Crystal record: SiZr2TiO8 (P-4m2)

This crystal was modelled from HfZr2TiO8 (P-4m2; itself made from HfO2 by substitution) by replacing Hf by Si.

How was it computed?
We optimised the atoms and lattice with plane-wave PBE in VASP, keeping the symmetry. We then ran r2SCAN (VASP) on the result. For comparison we relaxed it with the machine-learned potential MACE-MPA-0.

Computing times, on virtual CPUs of a shared server
Method | k-points | Work | Runs | Total CPU time
PBE (VASP) | 9×9×3 | 5 cells of 12 atoms, relaxed | 36 | 2.1 h
r2SCAN (VASP) | 9×9×3 | 5 cells of 12 atoms, fixed geometry | 20 | 72 min
MACE-MPA-0 | n/a | 5 cells of 12 atoms, relaxed, some with phonons | 80 | 0.7 min
This crystal was computed as one of a series. A total includes any relaxation, mostly from another method's geometry, and further runs for band edges, spin states, other properties or references, whose cells and meshes can differ.

A machine-learned potential finds that this structure, once disturbed, distorts and gains at least 205 meV per atom.

What does the calculation predict?
Method | Band gap (eV) | Formation energy (eV/atom) | Volume per atom (Å³) | Harmonic-mean electron mass (m_e)
PBE | 1.98 | −2.818 | 10.68 | 0.448
MACE-MPA-0 | n/a | −2.932 | 10.91 | n/a
r2SCAN | 2.60 | n/a | n/a | 0.464

In PBE the gap is direct; the valence edge is mainly O p.

What is known of its stability?
At 0 K, MACE-MPA-0 finds it unstable, with imaginary vibration at the zone centre (down to 169i cm⁻¹).

Where are the atoms?
The crystal is tetragonal, P-4m2 (No. 115), with a = 3.440 Å, c = 10.828 Å. Its sites are O 2g (0, 1/2, 0.0803), 2g (1/2, 0, 0.1564), 2g (1/2, 0, 0.4304), 2g (0, 1/2, 0.3408); Ti 1b (1/2, 1/2, 0); Zr 2e (0, 0, 0.2492); Si 1c (1/2, 1/2, 1/2). Zr has 8 O at 1.99 to 2.61 Å; Ti has 8 O at 1.93 to 2.41 Å; Si has 8 O at 1.88 to 2.44 Å.